Relaxed structures: MoWTe4

In MoWTe4, one Te atom in 16 (next to 3 W) was replaced by S or I. All runs used one cell of 24 atoms, in which the atoms and the lattice relaxed.

S substituting for Te (next to 3 W) in MoWTe4 (P-6m2), 1 in 16, relaxed in rVV10:
{"group": "P3m1", "cell": {"a": 7.14, "c": 14.227}, "sites": [["Mo", "1a", 0, 0, 0.9997], ["Mo", "3d", 0.5001, 0.0003, 0.0007], ["S", "1a", 0, 0, 0.3942], ["Te", "1a", 0, 0, 0.6339], ["Te", "1b", "1/3", "2/3", 0.1292], ["Te", "1b", "1/3", "2/3", 0.8716], ["Te", "3d", 0.3317, 0.1659, 0.1295], ["Te", "3d", 0.3342, 0.1671, 0.8715], ["Te", "3d", 0.5006, 0.0013, 0.3684], ["Te", "3d", 0.501, 0.002, 0.6244], ["W", "1b", "1/3", "2/3", 0.4968], ["W", "3d", 0.3187, 0.1593, 0.497]]}
